Relaxed structures: Al2AsSb

In Al2AsSb, one Al atom in 14 (next to 1 As and 3 Sb) was replaced by Be, Cd or Pb. All runs used one cell of 28 atoms, in which the atoms and the lattice relaxed.

Be substituting for Al (next to 1 As and 3 Sb) in Al2AsSb (R3m), 1 in 14, relaxed in PBEsol (VASP):
{"group": "R3", "cell": {"a": 10.943, "c": 20.601}, "sites": [["Al", "3a", 0, 0, 0.8513], ["Al", "9b", 0.0461, 0.233, 0.517], ["Al", "9b", 0.0538, 0.2431, 0.0296], ["Al", "9b", 0.1398, 0.7162, 0.3639], ["Al", "9b", 0.1437, 0.7138, 0.8539], ["As", "3a", 0, 0, 0.4746], ["As", "9b", 0.0476, 0.2384, 0.1488], ["As", "9b", 0.1417, 0.7141, 0.4832], ["Be", "3a", 0, 0, 0.3659], ["Sb", "3a", 0, 0, 0.9803], ["Sb", "9b", 0.0491, 0.2384, 0.6466], ["Sb", "9b", 0.1576, 0.7091, 0.983]]}

Cd substituting for Al (next to 1 As and 3 Sb) in Al2AsSb (R3m), 1 in 14, relaxed in PBEsol (VASP):
{"group": "R3", "cell": {"a": 11.038, "c": 20.86}, "sites": [["Al", "3a", 0, 0, 0.8507], ["Al", "9b", 0.0474, 0.2379, 0.5199], ["Al", "9b", 0.0498, 0.2383, 0.0311], ["Al", "9b", 0.1418, 0.7157, 0.8508], ["Al", "9b", 0.1422, 0.714, 0.3627], ["As", "3a", 0, 0, 0.4905], ["As", "9b", 0.0489, 0.2386, 0.1493], ["As", "9b", 0.1441, 0.716, 0.481], ["Cd", "3a", 0, 0, 0.3674], ["Sb", "3a", 0, 0, 0.9799], ["Sb", "9b", 0.0475, 0.2407, 0.648], ["Sb", "9b", 0.1388, 0.7157, 0.9778]]}

Pb substituting for Al (next to 1 As and 3 Sb) in Al2AsSb (R3m), 1 in 14, relaxed in PBEsol (VASP):
{"group": "R3", "cell": {"a": 11.143, "c": 20.823}, "sites": [["Al", "3a", 0, 0, 0.1487], ["Al", "9b", 0.0453, 0.8107, 0.3042], ["Al", "9b", 0.049, 0.8093, 0.8175], ["Al", "9b", 0.1408, 0.4252, 0.1461], ["Al", "9b", 0.1428, 0.4321, 0.6357], ["As", "3a", 0, 0, 0.5032], ["As", "9b", 0.0484, 0.8106, 0.1854], ["As", "9b", 0.1435, 0.4278, 0.5169], ["Pb", "3a", 0, 0, 0.6367], ["Sb", "3a", 0, 0, 0.0192], ["Sb", "9b", 0.0532, 0.7942, 0.6903], ["Sb", "9b", 0.1399, 0.4278, 0.0181]]}
